Computed properties of Au2Ag2In (C2/c)

The starting structure is a calculated one from the Alexandria database (agm005824532).

Structure relaxed by r2SCAN in our DFT code. Relaxed separately: PBEsol (our DFT code) and the machine-learned potential PET-OMat-S.

Computing times, on virtual CPUs of a shared AMD EPYC server
Method | k-points | One run
r2SCAN (our DFT code) | 7×7×4 | 1.7 min on 1 CPU
r2SCAN (VASP) | 7×7×4 | not given
PBEsol (our DFT code) | 7×7×4 | 66 s on 1 CPU
r2SCAN+SOC (our DFT code) | 7×7×4 | 78 s on 4 CPUs
TASK (VASP) | 7×7×4 | not given
HSEsol (our DFT code) | 7×7×4 | 1.8 min on 8 CPUs
HSE06 (our DFT code) | 7×7×4 | 97 s on 8 CPUs
PET-OMat-S | n/a | under 1 s on 1 CPU
One run is the wall time to compute the 10-atom cell from scratch, at fixed geometry with those k-points, plus any analysis of its bands, orbitals and charges, which differs between methods.

The density of states is a broadened average over interpolated bands, and can be 20% or more from the value at the Fermi level itself.

The crystal is monoclinic (C2/c). Its primitive cell in POSCAR format:
Au2Ag2In
1.0
4.9121 -2.612 -0.0689
4.9121 2.612 -0.0689
-3.016 0 7.1267
Ag In Au
4 2 4
Direct
0.9522 0.2526 0.449
0.0478 0.7474 0.551
0.7474 0.0478 0.051
0.2526 0.9522 0.949
0.3521 0.6479 0.25
0.6479 0.3521 0.75
0.8633 0.5335 0.1517
0.1367 0.4665 0.8483
0.4665 0.1367 0.3483
0.5335 0.8633 0.6517

Formation energy (eV/atom): r2SCAN gives −0.131, PBEsol gives −0.126, PET-OMat-S gives −0.129
Volume per atom (Å³): r2SCAN gives 18.18, PBEsol gives 17.58, PET-OMat-S gives 18.70
Bulk modulus (GPa): PET-OMat-S gives 93
Density of states at E_F (states/eV per atom): r2SCAN gives 0.30, PBEsol gives 0.31

It has no band gap in r2SCAN. It has none in HSEsol or HSE06 either.

At 0 K, PET-OMat-S finds no imaginary vibration in a supercell of 80 atoms.